Hg6S5Te (R3)

This crystal was built from Zn6S5Te (R3; itself made from ZnS by substitution) by replacing Zn by Hg.

How was it computed?
VASP relaxed the cell in r2SCAN, with PBE PAW potentials (S, Te, Hg), a 450 eV cutoff, Gaussian smearing of 0.02 eV. That geometry also served for the hybrid HSE06 (VASP). A copy was also relaxed with PBEsol (VASP) and the machine-learned potential PET-OMat-S.

Computing times, on virtual CPUs of a shared AMD EPYC server
Method | k-points | One run
r2SCAN (VASP) | 5×5×5 | not given
r2SCAN (GPAW) | 5×5×5 | 8.5 min on 8 CPUs
PBEsol (VASP) | 5×5×5 | not given
MS2 (GPAW) | 5×5×5 | 6.7 min on 8 CPUs
HLE17 (VASP) | 5×5×5 | not given
B3LYP (VASP) | 3×3×3 | not given
HSE06 (VASP) | 3×3×3 | not given
PET-OMat-S | n/a | 2 s on 1 CPU
One run is the wall time to compute the 12-atom cell from scratch, at fixed geometry with those k-points, plus any analysis of its bands, orbitals and charges, which differs between methods.

Spin-orbit coupling is left out of the properties listed below, though the crystal holds Hg and Te. The formation energy's elemental references include the S8 molecule.

Where are the atoms?
The crystal is trigonal (R3). Its primitive cell in POSCAR format:
Hg6S5Te
1.0
3.6982 2.1352 6.9854
-3.6982 2.1352 6.9854
0 -4.2703 6.9854
S Hg Te
5 6 1
Direct
0.9604 0.2834 0.6329
0.1289 0.1289 0.1289
0.6329 0.9604 0.2834
0.7852 0.7852 0.7852
0.2834 0.6329 0.9604
0.3273 0.3273 0.3273
0.8564 0.1376 0.5134
0.007 0.007 0.007
0.5134 0.8564 0.1376
0.657 0.657 0.657
0.1376 0.5134 0.8564
0.4604 0.4604 0.4604

What does the calculation predict?
Property | r2SCAN | HSE06 | PBEsol | PET-OMat-S
Band gap (eV) | 0.00 | 0.25 | 0.00 | n/a
Formation energy (eV/atom) | −0.178 | n/a | −0.153 | −0.117
Volume per atom (Å³) | 27.58 | n/a | 26.88 | 28.52
Bulk modulus (GPa) | n/a | n/a | n/a | 44

It has no band gap in r2SCAN. In GPAW, r2SCAN gives a formation energy of −0.237 eV/atom. The force field Stillinger-Weber disagrees on the bulk modulus, giving 63 GPa.

What is known of its stability?
At 0 K, PET-OMat-S finds no imaginary vibration at the zone centre.